Relaxed structures: Mg3Cd2Zn3O8

One point defect at a time was put into Mg3Cd2Zn3O8: O vacancy (site 6 of 8); Zn-on-Cd antisite (site 1 of 2). The perfect cell has 64 atoms. Its lattice was held, and the atoms relaxed.

Mg3Cd2Zn3O8 (P3m1), relaxed in HSE06:
{"group": "P3m1", "cell": {"a": 3.324, "c": 21.591}, "sites": [["Cd", "1a", 0, 0, 0.377], ["Cd", "1a", 0, 0, 0.8778], ["Mg", "1c", "2/3", "1/3", 0.0067], ["Mg", "1c", "2/3", "1/3", 0.2427], ["Mg", "1c", "2/3", "1/3", 0.5058], ["O", "1a", 0, 0, 0.2169], ["O", "1a", 0, 0, 0.4793], ["O", "1a", 0, 0, 0.7165], ["O", "1a", 0, 0, 0.9802], ["O", "1c", "2/3", "1/3", 0.0977], ["O", "1c", "2/3", "1/3", 0.3334], ["O", "1c", "2/3", "1/3", 0.5969], ["O", "1c", "2/3", "1/3", 0.8346], ["Zn", "1a", 0, 0, 0.1259], ["Zn", "1a", 0, 0, 0.6251], ["Zn", "1c", "2/3", "1/3", 0.7437]]}

A neutral O vacancy (site 6 of 8) in Mg3Cd2Zn3O8 (P3m1), 64-atom cell, relaxed in HSE06:
{"group": "P3m1", "cell": {"a": 6.648, "c": 21.591}, "sites": [["Cd", "1a", 0, 0, 0.3773], ["Cd", "1a", 0, 0, 0.8779], ["Cd", "3d", 0.5004, 0.0007, 0.3782], ["Cd", "3d", 0.5016, 0.0033, 0.8755], ["Mg", "1b", "1/3", "2/3", 0.005], ["Mg", "1b", "1/3", "2/3", 0.2434], ["Mg", "1b", "1/3", "2/3", 0.5065], ["Mg", "3d", 0.3307, 0.1653, 0.5078], ["Mg", "3d", 0.3335, 0.1668, 0.2429], ["Mg", "3d", 0.3341, 0.1671, 0.0059], ["O", "1a", 0, 0, 0.2167], ["O", "1a", 0, 0, 0.4795], ["O", "1a", 0, 0, 0.9795], ["O", "1b", "1/3", "2/3", 0.0963], ["O", "1b", "1/3", "2/3", 0.3344], ["O", "1b", "1/3", "2/3", 0.5975], ["O", "1b", "1/3", "2/3", 0.8346], ["O", "3d", 0.0004, 0.5002, 0.2167], ["O", "3d", 0.3282, 0.1641, 0.5992], ["O", "3d", 0.3286, 0.1643, 0.8317], ["O", "3d", 0.3335, 0.1668, 0.097], ["O", "3d", 0.3341, 0.1671, 0.3337], ["O", "3d", 0.5003, 0.0007, 0.7168], ["O", "3d", 0.5004, 0.0007, 0.9783], ["O", "3d", 0.5004, 0.0008, 0.4808], ["Zn", "1a", 0, 0, 0.1256], ["Zn", "1a", 0, 0, 0.6373], ["Zn", "1b", "1/3", "2/3", 0.7436], ["Zn", "3d", 0.0004, 0.5002, 0.6251], ["Zn", "3d", 0.0006, 0.5003, 0.1256], ["Zn", "3d", 0.324, 0.162, 0.7409]]}

A neutral O vacancy (site 6 of 8) in Mg3Cd2Zn3O8 (P3m1), 64-atom cell, relaxed in PBEsol:
{"group": "P3m1", "cell": {"a": 6.626, "c": 21.582}, "sites": [["Cd", "1a", 0, 0, 0.3783], ["Cd", "1a", 0, 0, 0.8782], ["Cd", "3d", 0.5006, 0.0012, 0.3794], ["Cd", "3d", 0.5025, 0.005, 0.875], ["Mg", "1b", "1/3", "2/3", 0.004], ["Mg", "1b", "1/3", "2/3", 0.2433], ["Mg", "1b", "1/3", "2/3", 0.5068], ["Mg", "3d", 0.3302, 0.1651, 0.5086], ["Mg", "3d", 0.3335, 0.1668, 0.2425], ["Mg", "3d", 0.3345, 0.1672, 0.0053], ["O", "1a", 0, 0, 0.2162], ["O", "1a", 0, 0, 0.4802], ["O", "1a", 0, 0, 0.9793], ["O", "1b", "1/3", "2/3", 0.0959], ["O", "1b", "1/3", "2/3", 0.3347], ["O", "1b", "1/3", "2/3", 0.5982], ["O", "1b", "1/3", "2/3", 0.8339], ["O", "3d", 0.0007, 0.5003, 0.2162], ["O", "3d", 0.3261, 0.163, 0.6008], ["O", "3d", 0.3266, 0.1633, 0.8299], ["O", "3d", 0.3337, 0.1668, 0.0969], ["O", "3d", 0.3342, 0.1671, 0.3337], ["O", "3d", 0.5002, 0.0005, 0.7169], ["O", "3d", 0.5005, 0.001, 0.9775], ["O", "3d", 0.5007, 0.0014, 0.4818], ["Zn", "1a", 0, 0, 0.1254], ["Zn", "1a", 0, 0, 0.6408], ["Zn", "1b", "1/3", "2/3", 0.7435], ["Zn", "3d", 0.0006, 0.5003, 0.6256], ["Zn", "3d", 0.001, 0.5005, 0.1254], ["Zn", "3d", 0.321, 0.1605, 0.7397]]}

A neutral O vacancy (site 6 of 8) in Mg3Cd2Zn3O8 (P3m1), 64-atom cell, relaxed in r2SCAN:
{"group": "P3m1", "cell": {"a": 6.626, "c": 21.625}, "sites": [["Cd", "1a", 0, 0, 0.378], ["Cd", "1a", 0, 0, 0.8783], ["Cd", "3d", 0.5005, 0.001, 0.3791], ["Cd", "3d", 0.5023, 0.0047, 0.875], ["Mg", "1b", "1/3", "2/3", 0.0046], ["Mg", "1b", "1/3", "2/3", 0.2433], ["Mg", "1b", "1/3", "2/3", 0.5072], ["Mg", "3d", 0.3301, 0.1651, 0.5088], ["Mg", "3d", 0.3336, 0.1668, 0.2425], ["Mg", "3d", 0.3344, 0.1672, 0.0058], ["O", "1a", 0, 0, 0.2163], ["O", "1a", 0, 0, 0.4802], ["O", "1a", 0, 0, 0.9797], ["O", "1b", "1/3", "2/3", 0.0959], ["O", "1b", "1/3", "2/3", 0.3341], ["O", "1b", "1/3", "2/3", 0.598], ["O", "1b", "1/3", "2/3", 0.8335], ["O", "3d", 0.0006, 0.5003, 0.2162], ["O", "3d", 0.3264, 0.1632, 0.6002], ["O", "3d", 0.3268, 0.1634, 0.8299], ["O", "3d", 0.3337, 0.1668, 0.0969], ["O", "3d", 0.3344, 0.1672, 0.3332], ["O", "3d", 0.5004, 0.0009, 0.7167], ["O", "3d", 0.5005, 0.0009, 0.978], ["O", "3d", 0.5006, 0.0012, 0.4819], ["Zn", "1a", 0, 0, 0.1255], ["Zn", "1a", 0, 0, 0.6404], ["Zn", "1b", "1/3", "2/3", 0.7433], ["Zn", "3d", 0.0003, 0.5002, 0.6255], ["Zn", "3d", 0.0009, 0.5005, 0.1256], ["Zn", "3d", 0.3205, 0.1603, 0.7398]]}

A neutral Zn-on-Cd antisite (site 1 of 2) in Mg3Cd2Zn3O8 (P3m1), 64-atom cell, relaxed in HSE06:
{"group": "P3m1", "cell": {"a": 6.648, "c": 21.591}, "sites": [["Cd", "1a", 0, 0, 0.8777], ["Cd", "3d", 0.0008, 0.5004, 0.8778], ["Cd", "3d", 0.5002, 0.0004, 0.3766], ["Mg", "1b", "1/3", "2/3", 0.0082], ["Mg", "1b", "1/3", "2/3", 0.2435], ["Mg", "1b", "1/3", "2/3", 0.505], ["Mg", "3d", 0.3298, 0.1649, 0.246], ["Mg", "3d", 0.33, 0.165, 0.5025], ["Mg", "3d", 0.3335, 0.1667, 0.0074], ["O", "1a", 0, 0, 0.218], ["O", "1a", 0, 0, 0.4698], ["O", "1a", 0, 0, 0.7157], ["O", "1a", 0, 0, 0.9807], ["O", "1b", "1/3", "2/3", 0.1001], ["O", "1b", "1/3", "2/3", 0.3335], ["O", "1b", "1/3", "2/3", 0.596], ["O", "1b", "1/3", "2/3", 0.8337], ["O", "3d", 0.0005, 0.5002, 0.9808], ["O", "3d", 0.0008, 0.5004, 0.4785], ["O", "3d", 0.3117, 0.1558, 0.3377], ["O", "3d", 0.3311, 0.1656, 0.5942], ["O", "3d", 0.3337, 0.1668, 0.8344], ["O", "3d", 0.3338, 0.1669, 0.0989], ["O", "3d", 0.5004, 0.0007, 0.715], ["O", "3d", 0.5013, 0.0025, 0.2196], ["Zn", "1a", 0, 0, 0.1271], ["Zn", "1a", 0, 0, 0.3744], ["Zn", "1a", 0, 0, 0.6242], ["Zn", "1b", "1/3", "2/3", 0.7422], ["Zn", "3d", 0.3339, 0.1669, 0.743], ["Zn", "3d", 0.5006, 0.0013, 0.623], ["Zn", "3d", 0.5009, 0.0017, 0.1281]]}

A neutral Zn-on-Cd antisite (site 1 of 2) in Mg3Cd2Zn3O8 (P3m1), 64-atom cell, relaxed in PBEsol:
{"group": "P3m1", "cell": {"a": 6.626, "c": 21.582}, "sites": [["Cd", "1a", 0, 0, 0.8779], ["Cd", "3d", 0.0011, 0.5005, 0.8781], ["Cd", "3d", 0.5004, 0.0008, 0.3772], ["Mg", "1b", "1/3", "2/3", 0.008], ["Mg", "1b", "1/3", "2/3", 0.2429], ["Mg", "1b", "1/3", "2/3", 0.5052], ["Mg", "3d", 0.3298, 0.1649, 0.5026], ["Mg", "3d", 0.33, 0.165, 0.2457], ["Mg", "3d", 0.3334, 0.1667, 0.0071], ["O", "1a", 0, 0, 0.2176], ["O", "1a", 0, 0, 0.4697], ["O", "1a", 0, 0, 0.7158], ["O", "1a", 0, 0, 0.9805], ["O", "1b", "1/3", "2/3", 0.1003], ["O", "1b", "1/3", "2/3", 0.3333], ["O", "1b", "1/3", "2/3", 0.5967], ["O", "1b", "1/3", "2/3", 0.8327], ["O", "3d", 0.0006, 0.5003, 0.9807], ["O", "3d", 0.0008, 0.5004, 0.4788], ["O", "3d", 0.3101, 0.155, 0.3377], ["O", "3d", 0.3311, 0.1656, 0.5948], ["O", "3d", 0.3338, 0.1669, 0.099], ["O", "3d", 0.3339, 0.1669, 0.8334], ["O", "3d", 0.5004, 0.0008, 0.715], ["O", "3d", 0.5014, 0.0028, 0.2192], ["Zn", "1a", 0, 0, 0.127], ["Zn", "1a", 0, 0, 0.3755], ["Zn", "1a", 0, 0, 0.6246], ["Zn", "1b", "1/3", "2/3", 0.7419], ["Zn", "3d", 0.3339, 0.167, 0.7428], ["Zn", "3d", 0.5007, 0.0015, 0.6234], ["Zn", "3d", 0.501, 0.002, 0.128]]}

A neutral Zn-on-Cd antisite (site 1 of 2) in Mg3Cd2Zn3O8 (P3m1), 64-atom cell, relaxed in r2SCAN:
{"group": "P3m1", "cell": {"a": 6.626, "c": 21.625}, "sites": [["Cd", "1a", 0, 0, 0.8779], ["Cd", "3d", 0.001, 0.5005, 0.8781], ["Cd", "3d", 0.5002, 0.0005, 0.3771], ["Mg", "1b", "1/3", "2/3", 0.0085], ["Mg", "1b", "1/3", "2/3", 0.2431], ["Mg", "1b", "1/3", "2/3", 0.5055], ["Mg", "3d", 0.3298, 0.1649, 0.5028], ["Mg", "3d", 0.3298, 0.1649, 0.2458], ["Mg", "3d", 0.3335, 0.1667, 0.0076], ["O", "1a", 0, 0, 0.2177], ["O", "1a", 0, 0, 0.4697], ["O", "1a", 0, 0, 0.7155], ["O", "1a", 0, 0, 0.9809], ["O", "1b", "1/3", "2/3", 0.1003], ["O", "1b", "1/3", "2/3", 0.3328], ["O", "1b", "1/3", "2/3", 0.5964], ["O", "1b", "1/3", "2/3", 0.8325], ["O", "3d", 0.0006, 0.5003, 0.981], ["O", "3d", 0.0009, 0.5004, 0.479], ["O", "3d", 0.3102, 0.1551, 0.3373], ["O", "3d", 0.331, 0.1655, 0.5945], ["O", "3d", 0.3338, 0.1669, 0.0989], ["O", "3d", 0.3338, 0.1669, 0.8332], ["O", "3d", 0.5004, 0.0008, 0.7147], ["O", "3d", 0.5014, 0.0027, 0.2193], ["Zn", "1a", 0, 0, 0.1271], ["Zn", "1a", 0, 0, 0.375], ["Zn", "1a", 0, 0, 0.6245], ["Zn", "1b", "1/3", "2/3", 0.7418], ["Zn", "3d", 0.3339, 0.167, 0.7427], ["Zn", "3d", 0.5007, 0.0015, 0.6233], ["Zn", "3d", 0.501, 0.002, 0.1282]]}
